Relaxed structures: AgCuIn4

In AgCuIn4, a fraction x of the Cu atoms was replaced by Ni. Every composition used one cell of 12 atoms with 2 of these sites, and the atoms and the lattice relaxed.

AgNiIn4 (I422), relaxed in PBEsol (Quantum ESPRESSO):
{"group": "I422", "cell": {"a": 6.608, "c": 5.437}, "sites": [["Ag", "2b", 0, 0, 0.5], ["In", "8j", 0.1611, 0.3389, 0.75], ["Ni", "2a", 0, 0, 0]]}
